Relaxed structures: AlN

Biaxial strain was applied to AlN in the (10-10) plane. Positive strain is tensile. The atoms and the rest of the lattice relaxed, so that the only stress is the imposed one.

AlN (P63/mmc), relaxed in PBE (our DFT code):
{"group": "P6_3/mmc", "cell": {"a": 3.314, "c": 4.187}, "sites": [["Al", "2d", "1/3", "2/3", 0.75], ["N", "2c", "1/3", "2/3", 0.25]]}

AlN (P63/mmc), relaxed in rev-vdW-DF2 (CP2K):
{"group": "P6_3/mmc", "cell": {"a": 3.302, "c": 4.201}, "sites": [["Al", "2d", "1/3", "2/3", 0.75], ["N", "2c", "1/3", "2/3", 0.25]]}

AlN (P63/mmc), -1.5% biaxial strain in the (10-10) plane, relaxed in PBE (our DFT code):
{"group": "Cmcm", "cell": {"a": 3.265, "b": 5.818, "c": 4.124}, "sites": [["Al", "4c", 0, 0.3348, 0.25], ["N", "4c", 0, 0.3359, 0.75]]}

AlN (P63/mmc), -1.5% biaxial strain in the (10-10) plane, relaxed in r2SCAN (our DFT code):
{"group": "Cmcm", "cell": {"a": 3.243, "b": 5.78, "c": 4.075}, "sites": [["Al", "4c", 0, 0.3349, 0.25], ["N", "4c", 0, 0.3358, 0.75]]}

AlN (P63/mmc), -1.5% biaxial strain in the (10-10) plane, relaxed in rev-vdW-DF2 (CP2K):
{"group": "Cmcm", "cell": {"a": 3.253, "b": 5.794, "c": 4.138}, "sites": [["Al", "4c", 0, 0.3349, 0.25], ["N", "4c", 0, 0.3356, 0.75]]}

AlN (P63/mmc), -0.75% biaxial strain in the (10-10) plane, relaxed in PBE (our DFT code):
{"group": "Cmcm", "cell": {"a": 3.289, "b": 5.779, "c": 4.155}, "sites": [["Al", "4c", 0, 0.3341, 0.25], ["N", "4c", 0, 0.3346, 0.75]]}

AlN (P63/mmc), -0.75% biaxial strain in the (10-10) plane, relaxed in r2SCAN (our DFT code):
{"group": "Cmcm", "cell": {"a": 3.268, "b": 5.741, "c": 4.106}, "sites": [["Al", "4c", 0, 0.3341, 0.25], ["N", "4c", 0, 0.3345, 0.75]]}

AlN (P63/mmc), -0.75% biaxial strain in the (10-10) plane, relaxed in rev-vdW-DF2 (CP2K):
{"group": "Cmcm", "cell": {"a": 3.278, "b": 5.757, "c": 4.17}, "sites": [["Al", "4c", 0, 0.3341, 0.25], ["N", "4c", 0, 0.3345, 0.75]]}

AlN (P63/mmc), +0.75% biaxial strain in the (10-10) plane, relaxed in PBE (our DFT code):
{"group": "Cmcm", "cell": {"a": 3.339, "b": 5.702, "c": 4.218}, "sites": [["Al", "4c", 0, 0.3326, 0.25], ["N", "4c", 0, 0.332, 0.75]]}

AlN (P63/mmc), +0.75% biaxial strain in the (10-10) plane, relaxed in r2SCAN (our DFT code):
{"group": "Cmcm", "cell": {"a": 3.317, "b": 5.664, "c": 4.168}, "sites": [["Al", "4c", 0, 0.3325, 0.25], ["N", "4c", 0, 0.3321, 0.75]]}

AlN (P63/mmc), +0.75% biaxial strain in the (10-10) plane, relaxed in rev-vdW-DF2 (CP2K):
{"group": "Cmcm", "cell": {"a": 3.327, "b": 5.684, "c": 4.233}, "sites": [["Al", "4c", 0, 0.3326, 0.25], ["N", "4c", 0, 0.3322, 0.75]]}

AlN (P63/mmc), +1.5% biaxial strain in the (10-10) plane, relaxed in PBE (our DFT code):
{"group": "Cmcm", "cell": {"a": 3.364, "b": 5.664, "c": 4.25}, "sites": [["Al", "4c", 0, 0.3319, 0.25], ["N", "4c", 0, 0.3307, 0.75]]}

AlN (P63/mmc), +1.5% biaxial strain in the (10-10) plane, relaxed in PBEsol (VASP):
{"group": "Cmcm", "cell": {"a": 3.35, "b": 5.638, "c": 4.201}, "sites": [["Al", "4c", 0, 0.3318, 0.25], ["N", "4c", 0, 0.3306, 0.75]]}

AlN (P63/mmc), +1.5% biaxial strain in the (10-10) plane, relaxed in r2SCAN (our DFT code):
{"group": "Cmcm", "cell": {"a": 3.342, "b": 5.626, "c": 4.199}, "sites": [["Al", "4c", 0, 0.3318, 0.25], ["N", "4c", 0, 0.3307, 0.75]]}

AlN (P63/mmc), +1.5% biaxial strain in the (10-10) plane, relaxed in rev-vdW-DF2 (CP2K):
{"group": "Cmcm", "cell": {"a": 3.352, "b": 5.647, "c": 4.264}, "sites": [["Al", "4c", 0, 0.3318, 0.25], ["N", "4c", 0, 0.3309, 0.75]]}

AlN (P63/mmc), +1.5% biaxial strain in the (10-10) plane, other dimensions held, relaxed in PBE (our DFT code):
{"group": "Cmcm", "cell": {"a": 3.364, "b": 5.741, "c": 4.25}, "sites": [["Al", "4c", 0, 0.3326, 0.25], ["N", "4c", 0, 0.332, 0.75]]}

AlN (P63/mmc), +1.5% biaxial strain in the (10-10) plane, other dimensions held, relaxed in r2SCAN (our DFT code):
{"group": "Cmcm", "cell": {"a": 3.342, "b": 5.703, "c": 4.199}, "sites": [["Al", "4c", 0, 0.3326, 0.25], ["N", "4c", 0, 0.332, 0.75]]}

AlN (P63/mmc), +1.5% biaxial strain in the (10-10) plane, other dimensions held, relaxed in rev-vdW-DF2 (CP2K):
{"group": "Cmcm", "cell": {"a": 3.352, "b": 5.72, "c": 4.264}, "sites": [["Al", "4c", 0, 0.3325, 0.25], ["N", "4c", 0, 0.3321, 0.75]]}
